Computed properties of Fe3As (P63/mmc)

Fe3As was built from Fe3As (Pm-3m) by relaxing it anew from a structure of space group P63/mmc.

The geometry is from r2SCAN (our DFT code, 500 eV cutoff) under symmetry constraints. Values from the hybrid HSE06 (our DFT code) and PBEsol (our DFT code) follow a separate relaxation.

Computing times, on virtual CPUs of a shared AMD EPYC server
Method | k-points | One run
r2SCAN (our DFT code) | 8×8×8 | 87 s on 1 CPU
PBEsol (our DFT code) | 8×8×8 | 60 s on 1 CPU
r2SCAN+SOC (VASP) | 8×8×8 | not given
HSE06 (our DFT code) | 7×7×7 | 86 s on 12 CPUs
PBEsol+DMFT (w2dynamics) | 12×12×12 | not given
One run is the wall time to compute the 8-atom cell from scratch, at fixed geometry with those k-points, plus any analysis of its bands, orbitals and charges, which differs between methods. DMFT's k-points and times are for primitive cells, which can have fewer atoms, and one run covers its bands and all the iterations of its loop.

r2SCAN tends to overstate a metal's moments. HSE06 tends to make a metal's bands too wide and its moments too large, so a GGA is often nearer to measurement. Bulk Fe3As (P63/mmc) was computed with parallel spins. At its relaxed geometry under PBEsol, the lower of two antiparallel starts ends about 35 meV per magnetic atom higher, and no other order was tried. That test may not hold for r2SCAN, which finds much larger moments.

The crystal is hexagonal (P63/mmc). Its primitive cell in fractional coordinates:
a, b, c = 5.208, 5.208, 4.299 Å; α, β, γ = 90°, 90°, 120°
Fe 0.8409 0.6818 0.75
Fe 0.1591 0.3182 0.25
Fe 0.1591 0.8409 0.25
Fe 0.8409 0.1591 0.75
Fe 0.3182 0.1591 0.75
Fe 0.6818 0.8409 0.25
As 0.3333 0.6667 0.75
As 0.6667 0.3333 0.25

Property | r2SCAN | HSE06 | PBEsol
Formation energy (eV/atom) | −0.025 | −0.116 | −0.023
Spin moment per atom (μB) | 2.04 | 2.22 | 1.50
Volume per atom (Å³) | 12.63 | 13.10 | 11.46
Bulk modulus (GPa) | 139 | 130 | 140

It has no band gap in r2SCAN, and the states at the Fermi level are mainly Fe d. It has none in HSE06 either. Dynamical mean-field theory (PBEsol+DMFT in w2dynamics; U = 6.6 eV and J = 0.82 eV on Fe d; a static U of 2 eV on As p) describes the paramagnet at 600 K. Such results depend on U and J, and some true Mott insulators stay metals. The paramagnet is a metal whose quasiparticles are damped, so its mass enhancement is rough. It has a mass enhancement of 5.0 and unscreened d moments of up to 1.8 μB.

At 0 K, PBEsol finds no imaginary vibration at the zone centre, though the machine-learned potential MACE-MPA-0 finds a vibration that is very soft or unstable. In r2SCAN another structure, of space group Pm-3m, lies 33 meV/atom lower.